Relaxed structures: SmOCl

One point defect at a time was put into SmOCl: O vacancy; Cl vacancy; Cu interstitial. The perfect cell has 24 atoms. Its lattice was held, and the atoms relaxed.

A neutral O vacancy in SmOCl (P4/nmm), 24-atom cell, spin-polarized, relaxed in PBEsol:
{"group": "I-4m2", "cell": {"a": 7.835, "c": 13.416}, "sites": [["Cl", "8i", 0, 0.2493, 0.0673], ["Cl", "8i", 0, 0.2568, 0.5658], ["O", "2c", 0, 0.5, 0.25], ["O", "4e", 0, 0, 0.2448], ["O", "8h", 0.2351, 0.2649, 0.75], ["Sm", "8i", 0, 0.2358, 0.8475], ["Sm", "8i", 0, 0.246, 0.3346]]}
